Relaxed structures: Zr6CuTe2

In Zr6CuTe2, one Te atom in 12 was replaced by S, Cl or Se. All runs used one cell of 54 atoms, in which the atoms and the lattice relaxed.

Zr6CuTe2 (P31m), relaxed in r2SCAN:
{"group": "P31m", "cell": {"a": 7.656, "c": 3.815}, "sites": [["Cu", "1a", 0, 0, 0.0004], ["Te", "2b", "1/3", "2/3", 0.4998], ["Zr", "3c", 0, 0.2397, 0.5002], ["Zr", "3c", 0, 0.5921, 0.9998]]}

Zr6CuTe2 (P31m), relaxed in PBEsol:
{"group": "P31m", "cell": {"a": 7.591, "c": 3.754}, "sites": [["Cu", "1a", 0, 0, 0.9997], ["Te", "2b", "1/3", "2/3", 0.5002], ["Zr", "3c", 0, 0.4076, 0.0001], ["Zr", "3c", 0, 0.7587, 0.4999]]}

Zr6CuTe2 (P31m), relaxed in HSE06:
{"group": "P31m", "cell": {"a": 7.627, "c": 3.8}, "sites": [["Cu", "1a", 0, 0, 0.9997], ["Te", "2b", "1/3", "2/3", 0.5002], ["Zr", "3c", 0, 0.4093, 0.0002], ["Zr", "3c", 0, 0.7595, 0.4998]]}

S substituting for Te in Zr6CuTe2 (P31m), 1 in 12, relaxed in r2SCAN:
{"group": "R3", "cell": {"a": 13.212, "c": 22.815}, "sites": [["Cu", "9b", 0.0016, 0.6673, 0.1671], ["Cu", "9b", 0.0022, 0.6674, 0.333], ["S", "3a", 0, 0, 0.5833], ["Te", "3a", 0, 0, 0.0834], ["Te", "3a", 0, 0, 0.2498], ["Te", "3a", 0, 0, 0.416], ["Te", "3a", 0, 0, 0.7505], ["Te", "3a", 0, 0, 0.9168], ["Te", "9b", 0.0013, 0.3335, 0.4166], ["Te", "9b", 0.0013, 0.3336, 0.25], ["Zr", "9b", 0.0581, 0.1896, 0.6644], ["Zr", "9b", 0.0583, 0.1896, 0.5022], ["Zr", "9b", 0.0615, 0.1979, 0.8337], ["Zr", "9b", 0.0617, 0.198, 0.9998], ["Zr", "9b", 0.0619, 0.1982, 0.1667], ["Zr", "9b", 0.0621, 0.1981, 0.3329], ["Zr", "9b", 0.1589, 0.7457, 0.9167], ["Zr", "9b", 0.1595, 0.7471, 0.7496], ["Zr", "9b", 0.16, 0.7479, 0.5834], ["Zr", "9b", 0.1601, 0.7464, 0.417], ["Zr", "9b", 0.1601, 0.7462, 0.0835], ["Zr", "9b", 0.1651, 0.7435, 0.25]]}

S substituting for Te in Zr6CuTe2 (P31m), 1 in 12, relaxed in PBEsol:
{"group": "R3", "cell": {"a": 13.099, "c": 22.452}, "sites": [["Cu", "9b", 0.0018, 0.6674, 0.1671], ["Cu", "9b", 0.0023, 0.6675, 0.333], ["S", "3a", 0, 0, 0.5833], ["Te", "3a", 0, 0, 0.0835], ["Te", "3a", 0, 0, 0.2496], ["Te", "3a", 0, 0, 0.4157], ["Te", "3a", 0, 0, 0.7507], ["Te", "3a", 0, 0, 0.917], ["Te", "9b", 0.0014, 0.3336, 0.25], ["Te", "9b", 0.0017, 0.3336, 0.4166], ["Zr", "9b", 0.0579, 0.1888, 0.6642], ["Zr", "9b", 0.0581, 0.1888, 0.5025], ["Zr", "9b", 0.0617, 0.1979, 0.8338], ["Zr", "9b", 0.0619, 0.1982, 0], ["Zr", "9b", 0.0623, 0.1984, 0.1666], ["Zr", "9b", 0.0623, 0.1982, 0.3329], ["Zr", "9b", 0.16, 0.7462, 0.9166], ["Zr", "9b", 0.1605, 0.7477, 0.7496], ["Zr", "9b", 0.161, 0.7467, 0.4171], ["Zr", "9b", 0.1611, 0.7483, 0.5834], ["Zr", "9b", 0.1612, 0.7468, 0.0834], ["Zr", "9b", 0.1664, 0.7437, 0.25]]}

S substituting for Te in Zr6CuTe2 (P31m), 1 in 12, relaxed in HSE06:
{"group": "R3", "cell": {"a": 13.158, "c": 22.749}, "sites": [["Cu", "9b", 0.0016, 0.6674, 0.1671], ["Cu", "9b", 0.0022, 0.6675, 0.333], ["S", "3a", 0, 0, 0.5833], ["Te", "3a", 0, 0, 0.0834], ["Te", "3a", 0, 0, 0.2498], ["Te", "3a", 0, 0, 0.4159], ["Te", "3a", 0, 0, 0.7506], ["Te", "3a", 0, 0, 0.9168], ["Te", "9b", 0.0012, 0.3335, 0.4166], ["Te", "9b", 0.0014, 0.3337, 0.25], ["Zr", "9b", 0.0574, 0.1894, 0.6646], ["Zr", "9b", 0.0576, 0.1894, 0.5021], ["Zr", "9b", 0.0605, 0.1974, 0.8338], ["Zr", "9b", 0.0606, 0.1975, 0.9998], ["Zr", "9b", 0.0608, 0.1976, 0.1667], ["Zr", "9b", 0.061, 0.1976, 0.3329], ["Zr", "9b", 0.1595, 0.746, 0.9167], ["Zr", "9b", 0.1599, 0.7472, 0.7497], ["Zr", "9b", 0.1605, 0.748, 0.5834], ["Zr", "9b", 0.1605, 0.7464, 0.0835], ["Zr", "9b", 0.1605, 0.7466, 0.4169], ["Zr", "9b", 0.1654, 0.7437, 0.25]]}

Cl substituting for Te in Zr6CuTe2 (P31m), 1 in 12, relaxed in r2SCAN:
{"group": "R3", "cell": {"a": 13.223, "c": 22.862}, "sites": [["Cl", "3a", 0, 0, 0.5832], ["Cu", "9b", 0.0012, 0.6675, 0.167], ["Cu", "9b", 0.0021, 0.6681, 0.3331], ["Te", "3a", 0, 0, 0.0833], ["Te", "3a", 0, 0, 0.25], ["Te", "3a", 0, 0, 0.4172], ["Te", "3a", 0, 0, 0.7493], ["Te", "3a", 0, 0, 0.9166], ["Te", "9b", 0.0001, 0.3332, 0.4167], ["Te", "9b", 0.0011, 0.3344, 0.9166], ["Zr", "9b", 0.06, 0.1959, 0.5001], ["Zr", "9b", 0.0601, 0.1963, 0.6666], ["Zr", "9b", 0.0614, 0.1976, 0.3331], ["Zr", "9b", 0.0615, 0.1976, 0.8335], ["Zr", "9b", 0.0617, 0.1979, 0.1667], ["Zr", "9b", 0.0618, 0.1977, 0.9999], ["Zr", "9b", 0.1584, 0.7449, 0.9168], ["Zr", "9b", 0.1595, 0.7468, 0.7496], ["Zr", "9b", 0.1599, 0.7481, 0.5834], ["Zr", "9b", 0.16, 0.7461, 0.0836], ["Zr", "9b", 0.1606, 0.747, 0.4169], ["Zr", "9b", 0.1633, 0.7454, 0.25]]}

Cl substituting for Te in Zr6CuTe2 (P31m), 1 in 12, relaxed in PBEsol:
{"group": "R3", "cell": {"a": 13.103, "c": 22.506}, "sites": [["Cl", "3a", 0, 0, 0.2498], ["Cu", "9b", 0.0015, 0.6676, 0.8337], ["Cu", "9b", 0.0024, 0.6681, 0.9997], ["Te", "3a", 0, 0, 0.0835], ["Te", "3a", 0, 0, 0.4162], ["Te", "3a", 0, 0, 0.5833], ["Te", "3a", 0, 0, 0.75], ["Te", "3a", 0, 0, 0.9165], ["Te", "9b", 0, 0.3337, 0.75], ["Te", "9b", 0.001, 0.3343, 0.5833], ["Zr", "9b", 0.0596, 0.1948, 0.1673], ["Zr", "9b", 0.0598, 0.1953, 0.3328], ["Zr", "9b", 0.0616, 0.1978, 0.9997], ["Zr", "9b", 0.0617, 0.1976, 0.5003], ["Zr", "9b", 0.0618, 0.198, 0.8333], ["Zr", "9b", 0.0619, 0.1978, 0.6666], ["Zr", "9b", 0.1594, 0.7455, 0.5834], ["Zr", "9b", 0.1604, 0.7474, 0.4162], ["Zr", "9b", 0.161, 0.7486, 0.2501], ["Zr", "9b", 0.161, 0.7466, 0.7501], ["Zr", "9b", 0.1614, 0.7474, 0.0838], ["Zr", "9b", 0.165, 0.7456, 0.9166]]}

Cl substituting for Te in Zr6CuTe2 (P31m), 1 in 12, relaxed in HSE06:
{"group": "R3", "cell": {"a": 13.163, "c": 22.822}, "sites": [["Cl", "3a", 0, 0, 0.2499], ["Cu", "9b", 0.001, 0.6674, 0.8336], ["Cu", "9b", 0.0019, 0.6681, 0.9998], ["Te", "3a", 0, 0, 0.0836], ["Te", "3a", 0, 0, 0.4163], ["Te", "3a", 0, 0, 0.5833], ["Te", "3a", 0, 0, 0.75], ["Te", "3a", 0, 0, 0.9166], ["Te", "9b", 0, 0.3323, 0.9166], ["Te", "9b", 0.0001, 0.3335, 0.75], ["Zr", "9b", 0.0591, 0.1954, 0.1668], ["Zr", "9b", 0.0592, 0.1956, 0.3332], ["Zr", "9b", 0.0604, 0.1972, 0.9997], ["Zr", "9b", 0.0605, 0.1972, 0.5002], ["Zr", "9b", 0.0607, 0.1974, 0.8333], ["Zr", "9b", 0.0607, 0.1973, 0.6666], ["Zr", "9b", 0.1588, 0.7452, 0.5834], ["Zr", "9b", 0.1599, 0.747, 0.4163], ["Zr", "9b", 0.1602, 0.7483, 0.25], ["Zr", "9b", 0.1604, 0.7463, 0.7503], ["Zr", "9b", 0.161, 0.7472, 0.0835], ["Zr", "9b", 0.1635, 0.7456, 0.9166]]}

Se substituting for Te in Zr6CuTe2 (P31m), 1 in 12, relaxed in r2SCAN:
{"group": "R3", "cell": {"a": 13.23, "c": 22.839}, "sites": [["Cu", "9b", 0.001, 0.6671, 0.167], ["Cu", "9b", 0.0014, 0.6672, 0.3332], ["Se", "3a", 0, 0, 0.5833], ["Te", "3a", 0, 0, 0.0834], ["Te", "3a", 0, 0, 0.2499], ["Te", "3a", 0, 0, 0.4163], ["Te", "3a", 0, 0, 0.7502], ["Te", "3a", 0, 0, 0.9167], ["Te", "9b", 0.0008, 0.3335, 0.4166], ["Te", "9b", 0.0008, 0.3335, 0.25], ["Zr", "9b", 0.0594, 0.1927, 0.6654], ["Zr", "9b", 0.0595, 0.1928, 0.5012], ["Zr", "9b", 0.0615, 0.1977, 0.8336], ["Zr", "9b", 0.0616, 0.1978, 0.9999], ["Zr", "9b", 0.0618, 0.1979, 0.1667], ["Zr", "9b", 0.0619, 0.1979, 0.3331], ["Zr", "9b", 0.1592, 0.746, 0.9167], ["Zr", "9b", 0.1596, 0.7469, 0.7498], ["Zr", "9b", 0.1599, 0.7474, 0.5834], ["Zr", "9b", 0.16, 0.7464, 0.4169], ["Zr", "9b", 0.16, 0.7463, 0.0834], ["Zr", "9b", 0.163, 0.7446, 0.25]]}

Se substituting for Te in Zr6CuTe2 (P31m), 1 in 12, relaxed in PBEsol:
{"group": "R3", "cell": {"a": 13.118, "c": 22.475}, "sites": [["Cu", "9b", 0.0011, 0.6672, 0.167], ["Cu", "9b", 0.0015, 0.6672, 0.3331], ["Se", "3a", 0, 0, 0.5833], ["Te", "3a", 0, 0, 0.0834], ["Te", "3a", 0, 0, 0.2498], ["Te", "3a", 0, 0, 0.4162], ["Te", "3a", 0, 0, 0.7503], ["Te", "3a", 0, 0, 0.9168], ["Te", "9b", 0.0007, 0.3334, 0.25], ["Te", "9b", 0.0011, 0.3335, 0.4166], ["Zr", "9b", 0.0593, 0.1924, 0.6652], ["Zr", "9b", 0.0595, 0.1924, 0.5015], ["Zr", "9b", 0.0617, 0.1978, 0.8336], ["Zr", "9b", 0.0618, 0.1979, 0], ["Zr", "9b", 0.0621, 0.1981, 0.1666], ["Zr", "9b", 0.0621, 0.1979, 0.333], ["Zr", "9b", 0.1603, 0.7465, 0.9167], ["Zr", "9b", 0.1607, 0.7475, 0.7497], ["Zr", "9b", 0.161, 0.7469, 0.4169], ["Zr", "9b", 0.161, 0.7479, 0.5834], ["Zr", "9b", 0.1611, 0.7469, 0.0834], ["Zr", "9b", 0.1643, 0.745, 0.25]]}

Se substituting for Te in Zr6CuTe2 (P31m), 1 in 12, relaxed in HSE06:
{"group": "R3", "cell": {"a": 13.177, "c": 22.768}, "sites": [["Cu", "9b", 0.001, 0.6671, 0.8336], ["Cu", "9b", 0.0014, 0.6673, 0.9998], ["Se", "3a", 0, 0, 0.25], ["Te", "3a", 0, 0, 0.0829], ["Te", "3a", 0, 0, 0.417], ["Te", "3a", 0, 0, 0.5834], ["Te", "3a", 0, 0, 0.75], ["Te", "3a", 0, 0, 0.9165], ["Te", "9b", 0.0007, 0.3335, 0.0833], ["Te", "9b", 0.0009, 0.3336, 0.9166], ["Zr", "9b", 0.0585, 0.1924, 0.3322], ["Zr", "9b", 0.0587, 0.1924, 0.1678], ["Zr", "9b", 0.0605, 0.1973, 0.5003], ["Zr", "9b", 0.0606, 0.1973, 0.6665], ["Zr", "9b", 0.0607, 0.1974, 0.8334], ["Zr", "9b", 0.0608, 0.1974, 0.9997], ["Zr", "9b", 0.1598, 0.7463, 0.5833], ["Zr", "9b", 0.16, 0.747, 0.4164], ["Zr", "9b", 0.1604, 0.7476, 0.2501], ["Zr", "9b", 0.1605, 0.7465, 0.7501], ["Zr", "9b", 0.1605, 0.7467, 0.0835], ["Zr", "9b", 0.1634, 0.7449, 0.9167]]}
